Relaxed structures: Ba2Pd4SnSb3

One point defect at a time was put into Ba2Pd4SnSb3: Sb vacancy (4-fold site); Sb vacancy (5-fold site); Ba vacancy. The perfect cell has 30 atoms. Its lattice was held, and the atoms relaxed.

Ba2Pd4SnSb3 (P-4m2), relaxed in r2SCAN:
{"group": "P-4m2", "cell": {"a": 4.738, "c": 10.893}, "sites": [["Ba", "2g", 0, 0.5, 0.2439], ["Pd", "1a", 0, 0, 0], ["Pd", "1b", 0.5, 0.5, 0], ["Pd", "2g", 0, 0.5, 0.6259], ["Sb", "1d", 0, 0, 0.5], ["Sb", "2g", 0, 0.5, 0.877], ["Sn", "1c", 0.5, 0.5, 0.5]]}

Ba2Pd4SnSb3 (P-4m2), relaxed in PBEsol:
{"group": "P-4m2", "cell": {"a": 4.683, "c": 10.776}, "sites": [["Ba", "2g", 0, 0.5, 0.2442], ["Pd", "1a", 0, 0, 0], ["Pd", "1b", 0.5, 0.5, 0], ["Pd", "2g", 0, 0.5, 0.6273], ["Sb", "1d", 0, 0, 0.5], ["Sb", "2g", 0, 0.5, 0.8763], ["Sn", "1c", 0.5, 0.5, 0.5]]}

A neutral Sb vacancy (4-fold site) in Ba2Pd4SnSb3 (P-4m2), 30-atom cell, relaxed in r2SCAN:
{"group": "C222", "cell": {"a": 6.701, "b": 20.102, "c": 10.893}, "sites": [["Ba", "4k", 0.25, 0.25, 0.242], ["Ba", "8l", 0.2467, 0.0819, 0.7508], ["Pd", "2a", 0, 0, 0], ["Pd", "2b", 0, 0.5, 0], ["Pd", "4g", 0, 0.166, 0], ["Pd", "4g", 0, 0.3343, 0], ["Pd", "4k", 0.25, 0.25, 0.6256], ["Pd", "8l", 0.2335, 0.4126, 0.3705], ["Sb", "4h", 0, 0.3283, 0.5], ["Sb", "4k", 0.25, 0.25, 0.8771], ["Sb", "8l", 0.2499, 0.0828, 0.1231], ["Sn", "2c", 0, 0.5, 0.5], ["Sn", "4h", 0, 0.1614, 0.5]]}

A neutral Sb vacancy (4-fold site) in Ba2Pd4SnSb3 (P-4m2), 30-atom cell, relaxed in PBEsol:
{"group": "C222", "cell": {"a": 6.622, "b": 19.866, "c": 10.776}, "sites": [["Ba", "4k", 0.25, 0.25, 0.2431], ["Ba", "8l", 0.2464, 0.0817, 0.7507], ["Pd", "2a", 0, 0, 0], ["Pd", "2b", 0, 0.5, 0], ["Pd", "4g", 0, 0.1663, 0], ["Pd", "4g", 0, 0.334, 0], ["Pd", "4k", 0.25, 0.25, 0.6263], ["Pd", "8l", 0.2351, 0.4133, 0.3698], ["Sb", "4h", 0, 0.3291, 0.5], ["Sb", "4k", 0.25, 0.25, 0.8759], ["Sb", "8l", 0.2499, 0.0831, 0.1234], ["Sn", "2c", 0, 0.5, 0.5], ["Sn", "4h", 0, 0.1612, 0.5]]}

A neutral Sb vacancy (5-fold site) in Ba2Pd4SnSb3 (P-4m2), 30-atom cell, relaxed in r2SCAN:
29
Lattice="4.738 -4.738 0 -4.738 -9.4761 0 0 0 -10.8935" pbc="T T T"
Pd 0.066 -9.018 -10.739
Pd -1.925 -7.046 -10.746
Pd 1.925 -2.43 -10.746
Pd -0.066 -0.458 -10.739
Sb -2.369 -9.476 -9.677
Sb -2.373 -4.746 -9.543
Sb 2.373 -4.73 -9.543
Ba 0 -11.845 -8.361
Ba 0.04 -7.067 -8.176
Ba -0.04 -2.409 -8.176
Pd -2.369 -9.476 -6.914
Pd 2.357 -9.47 -6.794
Pd 2.381 -4.744 -6.794
Sb -4.698 -9.513 -5.471
Sb -0.04 -9.439 -5.471
Sn -2.338 -7.139 -5.496
Sn 2.338 -2.337 -5.496
Sn 2.369 -7.107 -5.388
Sb 0 -4.738 -5.406
Pd 0 -11.845 -4.34
Pd -0.018 -7.112 -4.099
Pd 0.018 -2.364 -4.099
Ba 2.217 -9.617 -2.603
Ba 2.521 -4.597 -2.603
Ba -2.369 -9.476 -2.505
Sb 0.154 -6.941 -1.481
Sb -0.154 -2.535 -1.481
Pd 2.369 -7.107 -0.032
Pd 0 -4.738 -0.029

A neutral Sb vacancy (5-fold site) in Ba2Pd4SnSb3 (P-4m2), 30-atom cell, relaxed in PBEsol:
29
Lattice="4.6828 -4.6828 0 -4.6824 -9.3652 0 0 0 -10.7761" pbc="T T T"
Pd 0.068 -8.925 -10.63
Pd -1.916 -6.961 -10.638
Pd 1.916 -2.404 -10.638
Pd -0.067 -0.441 -10.63
Sb -2.341 -9.365 -9.57
Sb -2.339 -4.684 -9.424
Sb 2.339 -4.681 -9.424
Ba 0 -11.707 -8.273
Ba 0.034 -6.989 -8.085
Ba -0.034 -2.376 -8.085
Pd -2.341 -9.365 -6.863
Pd 2.329 -9.36 -6.735
Pd 2.354 -4.689 -6.735
Sn -2.358 -11.676 -5.441
Sb -4.644 -9.388 -5.419
Sb -0.039 -9.342 -5.419
Sn -2.325 -7.055 -5.441
Sb 0 -4.683 -5.352
Sn 2.342 -7.024 -5.334
Pd 0 -11.707 -4.229
Pd -0.025 -7.035 -4.056
Pd 0.025 -2.33 -4.056
Ba 2.185 -9.509 -2.575
Ba 2.498 -4.539 -2.575
Ba -2.341 -9.365 -2.479
Sb 0.157 -6.855 -1.474
Sb -0.157 -2.511 -1.474
Pd 2.342 -7.024 -0.018
Pd 0 -4.683 -0.012

A neutral Ba vacancy in Ba2Pd4SnSb3 (P-4m2), 30-atom cell, relaxed in r2SCAN:
29
Lattice="4.738 -4.738 0 -4.738 -9.4761 0 0 0 -10.8935" pbc="T T T"
Pd -2.39 -11.809 -10.87
Pd -4.698 -9.496 -10.871
Pd -0.04 -9.456 -10.871
Pd -2.348 -7.143 -10.87
Pd 2.369 -7.107 -10.887
Pd 0 -4.738 -10.88
Sb 2.343 -9.497 -9.559
Sb 2.395 -4.718 -9.559
Sb -2.369 -9.476 -9.537
Ba 0.003 -7.109 -8.216
Ba -0.003 -2.367 -8.216
Pd -2.369 -9.476 -6.831
Pd -2.358 -4.728 -6.82
Pd 2.358 -4.748 -6.82
Sb 0 -14.174 -5.493
Sn -2.298 -11.846 -5.51
Sb 0 -9.517 -5.493
Sn -2.44 -7.106 -5.51
Sn 2.369 -7.107 -5.44
Sb 0 -4.738 -5.442
Pd -0.032 -7.133 -4.1
Pd 0.032 -2.343 -4.1
Pd 0 -11.845 -4.009
Ba -2.369 -9.476 -2.683
Ba 2.363 -9.482 -2.672
Ba 2.375 -4.733 -2.672
Sb 0 -11.845 -1.258
Sb 0.005 -7.102 -1.33
Sb -0.005 -2.374 -1.33

A neutral Ba vacancy in Ba2Pd4SnSb3 (P-4m2), 30-atom cell, relaxed in PBEsol:
29
Lattice="4.6828 -4.6828 0 -4.6824 -9.3652 0 0 0 -10.7761" pbc="T T T"
Pd -2.37 -11.669 -10.76
Pd -4.641 -9.393 -10.76
Pd -0.042 -9.337 -10.76
Pd -2.313 -7.062 -10.76
Pd 2.342 -7.024 -10.768
Pd 0 -4.683 -10.763
Sb 2.311 -9.392 -9.451
Sb 2.372 -4.657 -9.451
Sb -2.341 -9.365 -9.417
Ba 0.007 -7.022 -8.127
Ba -0.006 -2.343 -8.127
Pd -2.341 -9.365 -6.761
Pd -2.328 -4.669 -6.763
Pd 2.328 -4.696 -6.763
Sb -0.002 -14.014 -5.431
Sn -2.283 -11.711 -5.443
Sb 0.003 -9.4 -5.431
Sn -2.399 -7.02 -5.443
Sn 2.342 -7.024 -5.379
Sb 0 -4.683 -5.381
Pd 0 -11.707 -3.954
Pd -0.026 -7.047 -4.036
Pd 0.026 -2.319 -4.036
Ba -2.341 -9.365 -2.659
Ba 2.333 -9.373 -2.644
Ba 2.35 -4.675 -2.644
Sb 0 -11.707 -1.252
Sb 0.01 -7.014 -1.33
Sb -0.01 -2.352 -1.33
